Relaxed structures: LiSbSe2

In a sheet of LiSbSe2, one Se atom in 16 (6-fold site) was replaced by S, Cl or Bi. All runs used one cell of 32 atoms, in which the atoms and the in-plane lattice relaxed.

A sheet of LiSbSe2, relaxed in PBEsol (GPAW):
32
Lattice="7.9255 0 0 0 7.9255 0 0 0 21.5966" pbc="T T F"
Se 0.991 0 6.427
Se 4.953 0 6.427
Se 0.991 3.963 6.427
Se 4.953 3.963 6.427
Sb 2.972 1.981 6.868
Sb 6.935 1.981 6.868
Sb 2.972 5.944 6.868
Sb 6.935 5.944 6.868
Li 0.991 0 9.273
Li 4.953 0 9.273
Li 0.991 3.963 9.273
Li 4.953 3.963 9.273
Se 2.972 1.981 9.375
Se 6.935 1.981 9.375
Se 2.972 5.944 9.375
Se 6.935 5.944 9.375
Se 0.991 0 12.221
Se 4.953 0 12.221
Se 0.991 3.963 12.221
Se 4.953 3.963 12.221
Li 2.972 1.981 12.324
Li 6.935 1.981 12.324
Li 2.972 5.944 12.324
Li 6.935 5.944 12.324
Sb 0.991 0 14.728
Sb 4.953 0 14.728
Sb 0.991 3.963 14.728
Sb 4.953 3.963 14.728
Se 2.972 1.981 15.17
Se 6.935 1.981 15.17
Se 2.972 5.944 15.17
Se 6.935 5.944 15.17

S substituting for Se (6-fold site) in a sheet of LiSbSe2, 1 in 16, relaxed in PBEsol (GPAW):
32
Lattice="7.918 0 0 0 7.918 0 0 0 21.5966" pbc="T T F"
Se 0.993 0.004 6.457
Se 4.945 0.004 6.457
Se 0.993 3.955 6.457
Se 4.945 3.955 6.457
Sb 2.969 1.98 6.912
Sb 6.928 1.98 6.887
Sb 2.969 5.939 6.887
Sb 6.928 5.939 6.915
Li 1.046 0.057 9.297
Li 4.892 0.057 9.297
S 2.969 1.98 9.297
Li 1.046 3.902 9.297
Li 4.892 3.902 9.297
Se 6.928 1.98 9.396
Se 2.969 5.939 9.396
Se 6.928 5.939 9.406
Li 2.969 1.98 12.212
Se 0.986 3.963 12.206
Se 4.953 3.963 12.206
Se 0.986 7.914 12.206
Se 4.953 7.914 12.206
Li 6.928 1.98 12.314
Li 2.969 5.939 12.314
Li 6.928 5.939 12.302
Sb 0.993 0.003 14.713
Sb 4.946 0.003 14.713
Sb 0.993 3.956 14.713
Sb 4.946 3.956 14.713
Se 6.928 5.939 15.147
Se 2.969 1.98 15.155
Se 6.928 1.98 15.157
Se 2.969 5.939 15.157

Cl substituting for Se (6-fold site) in a sheet of LiSbSe2, 1 in 16, relaxed in PBEsol (GPAW):
32
Lattice="7.9875 0 0 0 7.9875 0 0 0 21.5966" pbc="T T F"
Se 1.016 0.018 6.551
Se 4.974 0.018 6.551
Se 1.016 3.976 6.551
Se 4.974 3.976 6.551
Sb 2.995 1.997 6.709
Sb 6.989 5.991 6.835
Sb 6.989 1.997 6.892
Sb 2.995 5.991 6.892
Cl 2.995 1.997 9.212
Se 6.989 1.997 9.403
Li 0.893 4.1 9.373
Li 5.098 4.1 9.373
Se 2.995 5.991 9.403
Se 6.989 5.991 9.358
Li 0.893 7.882 9.373
Li 5.098 7.882 9.373
Se 1.006 0.007 12.172
Se 4.985 0.007 12.172
Se 1.006 3.986 12.172
Se 4.985 3.986 12.172
Li 6.989 1.997 12.341
Li 2.995 5.991 12.341
Li 6.989 5.991 12.338
Li 2.995 1.997 12.371
Sb 0.999 0.001 14.694
Sb 4.991 0.001 14.694
Sb 0.999 3.993 14.694
Sb 4.991 3.993 14.694
Se 2.995 1.997 15.083
Se 6.989 1.997 15.075
Se 2.995 5.991 15.075
Se 6.989 5.991 15.06

Bi substituting for Se (6-fold site) in a sheet of LiSbSe2, 1 in 16, relaxed in PBEsol (GPAW):
32
Lattice="7.9297 0 0 0 7.9297 0 0 0 21.5966" pbc="T T F"
Se 0.989 3.967 6.331
Se 4.958 3.967 6.331
Se 0.989 7.928 6.331
Se 4.958 7.928 6.331
Sb 6.938 5.947 6.717
Sb 6.938 1.982 6.777
Sb 2.974 5.947 6.777
Sb 2.974 1.982 6.855
Li 0.849 4.107 9.145
Li 5.099 4.107 9.145
Li 0.849 7.787 9.145
Li 5.099 7.787 9.145
Se 6.938 1.982 9.315
Se 2.974 5.947 9.315
Se 6.938 5.947 9.277
Bi 2.974 1.982 9.67
Se 1.013 0.022 12.27
Se 4.934 0.022 12.27
Se 1.013 3.943 12.27
Se 4.934 3.943 12.27
Li 6.938 1.982 12.376
Li 2.974 5.947 12.376
Li 6.938 5.947 12.386
Li 2.974 1.982 12.616
Sb 0.985 3.971 14.787
Sb 4.963 3.971 14.787
Sb 0.985 7.923 14.787
Sb 4.963 7.923 14.787
Se 6.938 1.982 15.227
Se 2.974 5.947 15.227
Se 6.938 5.947 15.243
Se 2.974 1.982 15.263
